Ta2WC3 (C2/m)

The starting structure is that of TaC (Fm-3m), with 1/3 of the Ta replaced by W in one ordered arrangement.

How was it computed?
Structure relaxed by PBEsol in a DFT program. Relaxed separately: the machine-learned potential PET-OMAD-S.

Computing times, on virtual CPUs of a shared Intel Xeon (Granite Rapids) server
Method | k-points | One run
PBEsol | 10×5×10 | 3.8 min on 1 CPU
r2SCAN+SOC | 10×5×10 | 9.6 min on 4 CPUs
PET-OMAD-S | n/a | under 1 s on 1 CPU
One run is the wall time to compute the 12-atom cell from scratch, at fixed geometry with those k-points, plus any analysis of its bands, orbitals and charges, which differs between methods.

A machine-learned potential finds that this structure, once disturbed, distorts and gains at least 9 meV per atom. The density of states is a broadened average over interpolated bands, and can be 20% or more from the value at the Fermi level itself. The formation energy's elemental references include diamond-cubic C. The k-mesh alone can make changes of about 3% in the density of states, so its trend here is hardly resolved.

Where are the atoms?
data_Ta2WC3
_symmetry_space_group_name_H-M 'C2/m'
_symmetry_Int_Tables_number 12
_cell_length_a 13.574
_cell_length_b 3.12
_cell_length_c 6.222
_cell_angle_alpha 90
_cell_angle_beta 103.08
_cell_angle_gamma 90
loop_
_atom_site_label
_atom_site_fract_x
_atom_site_fract_y
_atom_site_fract_z
C1 0.5008 0 0.2504
C2 0.1668 0 0.085
C3 0.1674 0 0.5803
Ta1 0.3327 0 0.1675
Ta2 0 0 0
Ta3 0 0 0.5
W1 0.6667 0 0.3327

What is known of its stability?
At 0 K, PBEsol finds no imaginary vibration at the zone centre, though PET-OMAD-S finds it unstable, with imaginary vibration at the zone centre (down to 77i cm⁻¹).

What does the calculation predict?
Property | Method and value
Formation energy (eV/atom) | PBEsol gives −0.398, PET-OMAD-S gives −0.394
Volume per atom (Å³) | PBEsol gives 10.69, PET-OMAD-S gives 10.71
Bulk modulus (GPa) | PBEsol gives 360, PET-OMAD-S gives 327
Density of states within 0.4 eV of E_F (states/eV per atom) | PBEsol gives 0.36
Shear modulus (GPa) | PBEsol gives 226, PET-OMAD-S gives 151

It has no band gap in PBEsol, and the states at the Fermi level are mainly Ta d and W d.